Relaxed structures: H2InAsO5

In H2InAsO5, one As atom in 4 was replaced by Si or Sn. All runs used one cell of 36 atoms, in which the atoms and the lattice relaxed.

H2InAsO5 (P-1), relaxed in HSE06:
{"group": "P-1", "cell": {"a": 5.597, "b": 5.697, "c": 6.78, "alpha": 98.2, "beta": 94.42, "gamma": 107.31}, "sites": [["As", "2i", 0.2371, 0.3799, 0.7424], ["H", "2i", 0.3968, 0.8605, 0.2444], ["H", "2i", 0.4228, 0.8766, 0.7914], ["In", "2i", 0.1373, 0.2273, 0.2157], ["O", "2i", 0.0784, 0.2646, 0.5159], ["O", "2i", 0.1341, 0.1541, 0.8863], ["O", "2i", 0.1765, 0.6405, 0.8436], ["O", "2i", 0.4183, 0.0393, 0.2573], ["O", "2i", 0.4485, 0.5632, 0.2464]]}

H2InAsO5 (P-1), relaxed in PBEsol:
{"group": "P-1", "cell": {"a": 5.526, "b": 5.666, "c": 6.748, "alpha": 98.34, "beta": 94.63, "gamma": 106.79}, "sites": [["As", "2i", 0.2379, 0.3799, 0.7422], ["H", "2i", 0.3999, 0.8585, 0.2557], ["H", "2i", 0.4199, 0.8738, 0.7899], ["In", "2i", 0.1372, 0.2248, 0.2193], ["O", "2i", 0.0587, 0.2623, 0.5183], ["O", "2i", 0.1416, 0.1524, 0.8897], ["O", "2i", 0.1864, 0.6485, 0.8515], ["O", "2i", 0.4229, 0.0427, 0.2694], ["O", "2i", 0.4428, 0.571, 0.2568]]}

H2InAsO5 (P-1), relaxed in r2SCAN+D3(BJ):
{"group": "P-1", "cell": {"a": 5.468, "b": 5.691, "c": 6.673, "alpha": 98.85, "beta": 94.68, "gamma": 107.3}, "sites": [["As", "2i", 0.2373, 0.3794, 0.7438], ["H", "2i", 0.3912, 0.8624, 0.2696], ["H", "2i", 0.4301, 0.8867, 0.7892], ["In", "2i", 0.1304, 0.2267, 0.221], ["O", "2i", 0.0465, 0.2609, 0.5214], ["O", "2i", 0.151, 0.1521, 0.8908], ["O", "2i", 0.1875, 0.6433, 0.8591], ["O", "2i", 0.4174, 0.0422, 0.2765], ["O", "2i", 0.444, 0.5681, 0.2674]]}

Si substituting for As in H2InAsO5 (P-1), 1 in 4, spin-polarized, relaxed in HSE06:
36
Lattice="3.8484 5.4159 -0.0003 2.2454 -4.1277 -6.6516 -5.0594 1.2467 -6.7027" pbc="T T T"
O 0.491 1.572 -12.612
In -2.547 -1.899 -11.975
O -1.422 -0.123 -11.653
As 0.234 0.208 -11.609
O 0.796 0.686 -10.116
O 0.789 3.283 -9.836
O -1.622 1.341 -8.42
O 3.984 1.398 -8.378
O -0.887 -1.492 -8.282
H -1.838 2.289 -8.321
H 3.776 2.359 -8.303
Si 1.39 3.593 -8.273
H -2.4 0.779 -8.191
In 0.238 0.281 -8.111
H 3.211 0.889 -8.053
O 0.474 4.861 -7.903
O 2.202 -0.474 -7.708
O 1.062 2.235 -7.439
O -0.032 0.287 -5.911
O 0.563 -2.409 -5.612
O -1.185 3.022 -5.592
H -2.173 1.688 -5.251
H 3.417 1.665 -5.265
In 0.784 2.218 -5.278
As -0.288 -1.105 -4.962
H -2.744 0.204 -5.039
H 2.834 0.209 -4.965
O -2.953 1.159 -4.964
O 1.903 4.021 -5.038
O 2.65 1.169 -4.904
O 0.312 -0.785 -3.458
O 0.203 2.064 -3.271
As 0.791 2.375 -1.757
O 2.449 2.659 -1.672
In 3.609 4.427 -1.464
O 0.548 0.973 -0.796

Si substituting for As in H2InAsO5 (P-1), 1 in 4, spin-polarized, relaxed in PBEsol:
36
Lattice="3.8254 5.4066 -0.0312 2.217 -4.0723 -6.5761 -4.9937 1.2578 -6.6435" pbc="T T T"
O 0.458 1.646 -12.528
In -2.525 -1.854 -11.769
O -1.436 -0.03 -11.478
As 0.239 0.268 -11.523
O 0.919 0.744 -10.042
O 0.732 3.248 -9.763
O -1.597 1.354 -8.444
O 3.944 1.448 -8.395
H -0.088 -2.967 -8.276
O -0.834 -1.49 -8.253
H -1.809 2.327 -8.339
Si 1.399 3.582 -8.275
H -2.373 0.777 -8.152
In 0.241 0.324 -8.046
H 3.18 0.929 -8.001
O 0.528 4.895 -7.837
O 2.222 -0.383 -7.57
O 1.097 2.252 -7.362
O -0.082 0.339 -5.868
O 0.513 -2.394 -5.62
O -1.179 3.01 -5.618
H -2.121 1.704 -5.254
H 3.404 1.721 -5.216
In 0.801 2.231 -5.212
As -0.288 -1.072 -4.907
H -2.682 0.191 -4.926
O -2.895 1.173 -4.895
O 1.854 4.075 -4.925
H 2.829 0.232 -4.844
O 2.648 1.218 -4.784
O 0.43 -0.752 -3.433
O 0.102 2.074 -3.227
As 0.792 2.376 -1.73
O 2.476 2.633 -1.725
In 3.575 4.454 -1.495
O 0.579 0.967 -0.749

Si substituting for As in H2InAsO5 (P-1), 1 in 4, spin-polarized, relaxed in r2SCAN:
36
Lattice="3.7971 5.4122 -0.0407 2.2418 -4.0939 -6.5442 -4.9947 1.2978 -6.6134" pbc="T T T"
O 0.442 1.67 -12.472
In -2.524 -1.818 -11.746
As 0.254 0.289 -11.472
O -1.403 -0.039 -11.416
O 0.917 0.767 -10.003
O 0.708 3.297 -9.717
O -1.575 1.393 -8.396
O 3.96 1.446 -8.375
H -0.024 -2.995 -8.267
H -1.778 2.348 -8.304
O -0.836 -1.452 -8.233
Si 1.39 3.61 -8.217
H -2.349 0.85 -8.114
In 0.273 0.325 -8.017
H 3.201 0.969 -7.973
O 0.493 4.886 -7.786
O 2.22 -0.431 -7.524
O 1.114 2.262 -7.34
O -0.089 0.344 -5.84
O 0.539 -2.367 -5.607
O -1.179 3.08 -5.613
H -2.148 1.688 -5.22
H 3.371 1.662 -5.206
In 0.765 2.254 -5.197
As -0.272 -1.068 -4.892
O -2.921 1.196 -4.862
O 1.86 4.06 -4.903
H 1.074 5.645 -4.916
H 2.783 0.235 -4.802
O 2.619 1.204 -4.768
O 0.44 -0.757 -3.423
O 0.084 2.08 -3.214
As 0.776 2.381 -1.73
O 2.44 2.663 -1.747
In 3.576 4.443 -1.494
O 0.592 0.967 -0.764

Si substituting for As in H2InAsO5 (P-1), 1 in 4, spin-polarized, relaxed in r2SCAN+D3(BJ):
36
Lattice="3.7632 5.394 -0.0555 2.233 -4.0698 -6.4963 -4.9418 1.306 -6.5636" pbc="T T T"
O 0.424 1.692 -12.401
In -2.498 -1.791 -11.647
As 0.262 0.313 -11.4
O -1.391 -0.015 -11.298
O 0.961 0.793 -9.948
O 0.671 3.296 -9.648
O -1.544 1.406 -8.369
O 3.948 1.459 -8.369
H 0.002 -2.96 -8.261
H -1.741 2.364 -8.287
O -0.801 -1.436 -8.213
Si 1.393 3.613 -8.167
H -2.311 0.872 -8.053
In 0.294 0.34 -7.973
H 3.196 0.996 -7.941
O 0.517 4.889 -7.705
O 2.233 -0.411 -7.454
O 1.139 2.265 -7.287
O -0.108 0.357 -5.808
O 0.524 -2.353 -5.601
O -1.179 3.08 -5.603
H 3.342 1.641 -5.181
H -2.129 1.676 -5.181
In 0.754 2.256 -5.157
As -0.264 -1.057 -4.861
O -2.895 1.2 -4.794
O 1.837 4.059 -4.836
H 1.06 5.628 -4.845
H 2.752 0.235 -4.718
O 2.599 1.206 -4.709
O 0.496 -0.76 -3.412
O 0.049 2.066 -3.187
O 2.438 2.654 -1.781
As 0.776 2.374 -1.721
In 3.561 4.433 -1.507
O 0.614 0.964 -0.751

Sn substituting for As in H2InAsO5 (P-1), 1 in 4, spin-polarized, relaxed in HSE06:
36
Lattice="3.873 5.4829 -0.0625 2.3208 -4.1461 -6.7336 -5.0686 1.3208 -6.7743" pbc="T T T"
O 0.512 1.678 -12.81
In -2.505 -1.817 -12.209
O -1.346 -0.051 -11.758
As 0.302 0.348 -11.755
O 0.63 3.247 -10.275
O 0.834 0.896 -10.25
O -0.547 -1.48 -8.553
O 4.089 1.455 -8.619
H 0.077 -3.045 -8.498
Sn 1.434 3.723 -8.484
O -1.567 1.383 -8.426
H -1.756 2.339 -8.432
In 0.362 0.327 -8.189
H 3.32 0.972 -8.245
H -2.389 0.896 -8.128
O 2.354 -0.406 -7.868
O -3.436 -0.257 -7.794
O 1.107 2.143 -7.421
O -0.006 0.284 -5.932
O 0.597 -2.4 -5.739
O -1.153 3.161 -5.563
H -2.777 0.331 -5.312
H 3.466 1.682 -5.337
H -2.187 1.817 -5.3
In 0.801 2.234 -5.301
O 1.948 4.048 -5.247
O -2.97 1.259 -5.087
As -0.27 -1.137 -5.032
H 2.891 0.248 -4.984
O 2.711 1.208 -4.933
O 0.304 -0.915 -3.493
O 0.257 2.058 -3.304
As 0.831 2.416 -1.793
O 2.491 2.678 -1.702
In 3.588 4.51 -1.545
O 0.507 1.036 -0.829

Sn substituting for As in H2InAsO5 (P-1), 1 in 4, spin-polarized, relaxed in PBEsol:
36
Lattice="3.8514 5.466 -0.041 2.2637 -4.1284 -6.7094 -5 1.2628 -6.7367" pbc="T T T"
O 0.434 1.637 -12.774
In -2.512 -1.888 -12.104
As 0.254 0.3 -11.713
O -1.412 -0.068 -11.632
O 0.913 0.849 -10.217
O 0.542 3.1 -10.227
O 4.045 1.465 -8.65
O -0.51 -1.508 -8.591
H 0.054 -2.985 -8.535
Sn 1.418 3.68 -8.531
O -1.561 1.338 -8.439
H -1.746 2.319 -8.434
H 3.28 0.964 -8.231
In 0.333 0.323 -8.12
H -2.377 0.826 -8.067
O 2.353 -0.365 -7.802
O -3.359 -0.284 -7.698
O 1.151 2.128 -7.369
O -0.049 0.293 -5.9
O 0.508 -2.428 -5.802
O -1.171 3.069 -5.562
H 3.436 1.683 -5.32
In 0.82 2.22 -5.258
H -2.145 1.763 -5.235
H -2.713 0.234 -5.109
As -0.273 -1.15 -4.993
O -2.93 1.198 -4.962
O 1.89 4.077 -5.05
H 2.854 0.223 -4.9
O 2.692 1.209 -4.847
O 0.462 -0.963 -3.493
O 0.188 2.01 -3.269
As 0.846 2.407 -1.78
O 2.53 2.649 -1.742
In 3.581 4.526 -1.546
O 0.547 1.023 -0.785

Sn substituting for As in H2InAsO5 (P-1), 1 in 4, spin-polarized, relaxed in r2SCAN:
36
Lattice="3.8205 5.4759 -0.0637 2.2938 -4.1416 -6.6572 -5.0027 1.3235 -6.6977" pbc="T T T"
O 0.425 1.694 -12.696
In -2.508 -1.82 -12.041
O -1.369 -0.049 -11.556
As 0.278 0.351 -11.644
O 0.915 0.901 -10.161
O 0.519 3.191 -10.163
O -0.503 -1.463 -8.558
O 4.059 1.474 -8.611
H 0.116 -3.009 -8.506
O -1.535 1.391 -8.393
H -1.717 2.352 -8.42
Sn 1.417 3.724 -8.446
H 3.303 1.028 -8.169
In 0.379 0.337 -8.091
H -2.337 0.918 -8.019
O 2.358 -0.404 -7.711
O 0.462 5.208 -7.687
O 1.17 2.145 -7.333
O -0.066 0.306 -5.873
O 0.545 -2.389 -5.762
O -1.166 3.165 -5.571
H 3.4 1.627 -5.275
H -2.176 1.776 -5.218
In 0.777 2.245 -5.233
H -2.766 0.298 -5.12
As -0.26 -1.133 -4.968
O 1.894 4.063 -5.039
O -2.956 1.243 -4.944
H 2.806 0.228 -4.83
O 2.655 1.198 -4.805
O 0.46 -0.924 -3.475
O 0.15 2.054 -3.251
As 0.825 2.418 -1.772
O 2.493 2.68 -1.775
In 3.574 4.519 -1.55
O 0.565 1.021 -0.802

Sn substituting for As in H2InAsO5 (P-1), 1 in 4, spin-polarized, relaxed in r2SCAN+D3(BJ):
36
Lattice="3.7889 5.4586 -0.0717 2.2817 -4.1229 -6.6101 -4.9518 1.3231 -6.6453" pbc="T T T"
O 0.407 1.7 -12.62
In -2.484 -1.81 -11.944
As 0.281 0.357 -11.568
O -1.363 -0.04 -11.445
O 0.951 0.911 -10.101
O 0.486 3.186 -10.088
O 4.04 1.482 -8.588
H 0.135 -2.979 -8.491
O -0.472 -1.452 -8.54
O -1.507 1.396 -8.366
H -1.685 2.359 -8.405
Sn 1.422 3.723 -8.396
H 3.292 1.053 -8.12
In 0.399 0.345 -8.046
H -2.297 0.934 -7.958
O 2.368 -0.397 -7.634
O 0.484 5.199 -7.606
O 1.2 2.144 -7.281
O 0.526 -2.38 -5.753
O -0.084 0.313 -5.843
O -1.167 3.153 -5.56
H 3.369 1.601 -5.245
H -2.156 1.76 -5.158
In 0.767 2.243 -5.196
H -2.745 0.287 -5.013
O 1.869 4.061 -4.962
As -0.254 -1.126 -4.936
O -2.933 1.237 -4.858
H 2.772 0.221 -4.753
O 2.633 1.193 -4.745
O 0.51 -0.922 -3.462
O 0.116 2.046 -3.224
As 0.828 2.41 -1.763
O 2.494 2.669 -1.807
In 3.558 4.509 -1.555
O 0.59 1.013 -0.791
